Relaxed structures: SrCu2O2

In SrCu2O2, one Cu atom in 12 was replaced by B, Sc or Rh. All runs used one cell of 30 atoms, in which the atoms and the lattice relaxed.

SrCu2O2 (I41/amd), relaxed in r2SCAN+D3(BJ):
{"group": "I4_1/amd", "origin": 2, "cell": {"a": 5.407, "c": 9.793}, "sites": [["Cu", "8d", 0, 0, 0.5], ["O", "8e", 0, 0.25, 0.124], ["Sr", "4a", 0, 0.25, 0.875]]}

B substituting for Cu in SrCu2O2 (I41/amd), 1 in 12, relaxed in HSE06:
30
Lattice="2.8894 2.8141 -4.9177 2.8738 2.653 4.8157 11.2926 -5.2323 0.0718" pbc="T T T"
O 5.621 0.072 -2.474
O 11.227 0.218 -2.474
Sr 5.707 2.872 -2.473
Sr 11.611 -2.397 -2.372
O 2.98 2.806 -2.398
Cu 9.777 0.057 -1.369
Cu 7.029 0.018 -1.314
Cu 4.263 0.057 -1.228
Cu 12.685 0.19 -1.126
O 11.937 -1.61 -0.056
O 8.423 -0.065 -0.132
O 11.362 2.714 -0.098
Sr 8.539 2.772 -0.09
Sr 8.255 -2.685 0.008
O 2.907 0.041 0.022
O 14.286 0.325 0.013
Sr 3.021 2.837 0.03
O 5.824 2.761 -0.047
Cu 11.273 1.167 0.912
Cu 5.842 4.15 1.149
B 11.367 -1.617 1.178
Cu 5.573 -1.385 1.227
Cu 5.709 1.388 1.177
Cu 11.266 -3.488 1.877
O 11.071 -0.433 1.869
Sr 8.433 -0.059 2.341
O 5.588 0.022 2.402
O 14.255 -2.365 2.588
Cu 4.36 2.769 3.69
Cu 12.846 -2.433 3.785

B substituting for Cu in SrCu2O2 (I41/amd), 1 in 12, relaxed in PBEsol:
30
Lattice="2.8458 2.7772 -4.9131 2.7635 2.6123 4.7686 11.0343 -5.2056 -0.0038" pbc="T T T"
O 10.994 0.194 -2.563
O 5.502 0.069 -2.511
Sr 5.554 2.825 -2.522
Sr 11.25 -2.442 -2.439
O 2.847 2.757 -2.431
Cu 9.535 0.059 -1.483
Cu 4.175 0.045 -1.257
Cu 6.891 0.02 -1.348
Cu 12.341 0.143 -1.171
O 8.271 -0.056 -0.163
O 11.085 2.675 -0.176
Sr 8.137 -2.672 -0.078
O 11.586 -1.636 -0.144
O 13.922 0.244 -0.073
O 5.668 2.7 -0.122
Sr 8.357 2.708 -0.147
O 2.848 0.034 -0.002
Sr 2.927 2.753 -0.02
Cu 11.051 1.16 0.864
Cu 5.643 4.111 1.033
B 11.103 -1.624 1.136
Cu 5.569 1.365 1.125
Cu 5.46 -1.385 1.218
Cu 10.952 -3.456 1.847
O 10.906 -0.418 1.848
Sr 8.23 -0.053 2.281
O 13.862 -2.444 2.442
O 5.464 0.03 2.365
Cu 4.212 2.685 3.614
Cu 12.516 -2.51 3.699

B substituting for Cu in SrCu2O2 (I41/amd), 1 in 12, relaxed in r2SCAN:
30
Lattice="2.8604 2.7946 -4.9466 2.784 2.6284 4.8047 11.1106 -5.2454 0.0036" pbc="T T T"
O 11.05 0.187 -2.558
Sr 11.319 -2.465 -2.46
O 5.54 0.068 -2.512
Sr 5.594 2.836 -2.528
O 13.98 -2.459 -2.446
Cu 9.603 0.053 -1.457
Cu 4.202 0.046 -1.259
Cu 6.934 0.014 -1.345
Cu 12.438 0.144 -1.193
O 8.315 -0.058 -0.155
O 11.154 2.687 -0.158
Sr 8.193 -2.689 -0.059
O 11.662 -1.654 -0.15
O 14.016 0.247 -0.081
O 5.702 2.721 -0.1
Sr 8.408 2.727 -0.138
O 2.865 0.039 -0.002
Sr 2.938 2.758 -0.016
Cu 11.12 1.143 0.847
B 11.182 -1.649 1.127
Cu 5.606 1.373 1.144
Cu 5.681 4.133 1.064
Cu 5.497 -1.391 1.226
O 10.988 -0.441 1.836
Cu 11.033 -3.48 1.855
Sr 8.289 -0.061 2.309
O 5.506 0.025 2.38
O 13.966 -2.464 2.48
Cu 4.242 2.71 3.649
Cu 12.598 -2.525 3.72

B substituting for Cu in SrCu2O2 (I41/amd), 1 in 12, relaxed in r2SCAN+D3(BJ):
30
Lattice="2.7911 2.7562 -4.9639 2.7234 2.5925 4.8266 10.9302 -5.2523 0.0123" pbc="T T T"
O 10.849 0.146 -2.598
Sr 11.064 -2.512 -2.488
O 5.447 0.043 -2.52
Sr 5.479 2.771 -2.526
O 2.783 2.725 -2.442
Cu 9.431 0.03 -1.46
Cu 6.816 -0.008 -1.326
Cu 4.13 0.027 -1.247
Cu 12.201 0.093 -1.217
O 11.293 -1.699 -0.183
O 10.964 2.626 -0.161
Sr 8.131 -2.684 -0.062
O 8.181 -0.067 -0.119
O 13.737 0.155 -0.07
O 5.553 2.663 -0.105
Sr 8.247 2.669 -0.121
O 2.811 0.017 0.025
Sr 2.814 2.705 -0.015
Cu 10.944 1.092 0.855
B 10.979 -1.696 1.145
Cu 5.535 4.066 1.065
Cu 5.426 -1.403 1.244
Cu 5.486 1.332 1.157
Cu 10.872 -3.517 1.887
O 10.877 -0.483 1.867
Sr 8.15 -0.069 2.333
O 5.419 0.002 2.415
O 13.727 -2.524 2.483
Cu 4.153 2.657 3.672
Cu 12.392 -2.587 3.757

Sc substituting for Cu in SrCu2O2 (I41/amd), 1 in 12, relaxed in HSE06:
30
Lattice="2.94 2.7392 -4.8131 2.8911 2.7509 4.7942 11.7672 -5.5997 -0.0526" pbc="T T T"
Sr 12.168 -2.772 -2.454
O 5.786 0.063 -2.393
O 3.049 2.785 -2.445
Sr 5.922 2.766 -2.428
O 11.625 -0.185 -2.313
Cu 7.227 -0.045 -1.256
Cu 10.141 -0.233 -1.196
Cu 13.188 -0.077 -1.243
Cu 4.388 -0.023 -1.21
O 14.752 0.033 -0.174
O 8.647 -0.119 -0.092
Sr 8.379 -2.872 -0.015
O 12.529 -2.784 -0.032
O 2.993 -0.108 -0.023
O 5.951 2.738 -0.002
Sr 8.687 2.677 -0.006
O 11.561 2.662 0.01
Sr 3.195 2.851 -0.007
Cu 12.056 -4.215 1.057
Sc 11.72 -1.451 1.166
Cu 5.706 -1.431 1.203
Cu 5.834 1.356 1.194
Cu 5.964 4.137 1.176
Cu 11.381 1.317 1.263
Sr 8.475 -0.145 2.385
O 10.909 -0.109 2.357
O 5.718 -0.033 2.383
O 3.022 2.827 2.47
Cu 13.302 -2.66 3.528
Cu 4.444 2.752 3.633

Rh substituting for Cu in SrCu2O2 (I41/amd), 1 in 12, spin-polarized, relaxed in HSE06:
30
Lattice="2.7644 2.7538 -4.8856 2.7475 2.7882 4.895 10.9909 -5.5088 -0.0379" pbc="T T T"
Sr 10.959 -2.769 -2.539
O 2.762 2.74 -2.46
Sr 5.521 2.757 -2.45
O 10.948 -0.114 -2.387
O 5.51 -0.007 -2.446
Cu 4.128 0.004 -1.23
Cu 6.878 0.034 -1.218
Cu 12.379 0.021 -1.244
Cu 9.667 -0.038 -1.071
O 11.023 -2.869 -0.126
Sr 13.714 -2.756 -0.066
O 13.81 0.155 -0.101
O 5.494 -2.732 0.001
Sr 8.288 -2.732 0.041
O 2.746 0.015 -0.013
O 8.216 0.099 0.037
O 5.491 2.779 -0.003
Sr 8.246 2.793 0
Cu 11.005 -4.158 1.165
Cu 5.505 -1.356 1.22
Rh 10.997 -1.356 1.199
Cu 5.502 1.398 1.218
Cu 10.989 1.445 1.233
Cu 5.498 4.152 1.216
O 5.512 0.017 2.439
O 2.787 2.697 2.398
Sr 8.28 0.043 2.464
O 10.97 0.156 2.524
Cu 12.326 -2.675 3.469
Cu 4.125 2.762 3.654

Rh substituting for Cu in SrCu2O2 (I41/amd), 1 in 12, spin-polarized, relaxed in PBEsol (doubtful):
30
Lattice="2.7044 2.6969 -4.8491 2.7328 2.7275 4.882 10.8465 -5.3966 0.0148" pbc="T T T"
Sr 10.789 -2.72 -2.48
O 5.429 -0.018 -2.426
O 2.727 2.697 -2.405
Sr 5.45 2.697 -2.406
O 10.774 -0.093 -2.315
Cu 4.067 0.003 -1.204
Cu 6.766 0.021 -1.187
Cu 12.209 0.017 -1.181
Cu 9.581 -0.04 -0.922
O 10.847 -2.829 -0.091
Sr 13.522 -2.669 0.008
O 2.706 0.024 0.017
O 13.644 0.127 -0.046
O 5.412 2.736 0.02
Sr 8.121 2.733 0.03
Sr 8.192 -2.67 0.086
O 8.06 0.083 0.086
Cu 5.428 -1.347 1.225
Rh 10.857 -1.331 1.244
Cu 10.844 1.342 1.202
Cu 5.434 1.367 1.237
Cu 5.44 4.081 1.248
Cu 10.87 -4.005 1.286
O 2.808 2.651 2.387
O 5.456 -0.002 2.453
Sr 8.192 0.006 2.48
O 10.867 0.166 2.579
Cu 12.133 -2.623 3.41
Cu 4.101 2.713 3.66
O 8.14 0.037 4.878

Rh substituting for Cu in SrCu2O2 (I41/amd), 1 in 12, spin-polarized, relaxed in r2SCAN+D3(BJ) (doubtful):
30
Lattice="2.7261 2.6984 -4.8987 2.7039 2.729 4.9032 10.8145 -5.382 -0.0425" pbc="T T T"
Sr 10.78 -2.701 -2.561
O 5.419 -0.001 -2.47
O 2.724 2.698 -2.452
Sr 5.446 2.701 -2.459
O 10.747 -0.069 -2.386
Cu 12.186 0.03 -1.254
Cu 4.064 0.008 -1.235
Cu 6.758 0.027 -1.224
Cu 9.53 -0.034 -1.016
O 10.846 -2.819 -0.166
Sr 13.497 -2.652 -0.077
O 13.625 0.129 -0.122
O 5.404 -2.683 -0.018
Sr 8.162 -2.666 0.049
O 2.709 0.016 0
O 5.409 2.733 -0.016
Sr 8.112 2.741 -0.006
O 8.055 0.079 0.055
Cu 10.834 -4.028 1.185
Cu 5.412 -1.33 1.209
Rh 10.823 -1.319 1.196
Cu 5.416 1.372 1.217
Cu 10.812 1.39 1.207
Cu 5.42 4.074 1.224
O 5.423 0.011 2.449
O 2.777 2.666 2.379
Sr 8.149 0.014 2.468
O 10.8 0.181 2.558
Cu 12.116 -2.604 3.407
Cu 4.074 2.717 3.658
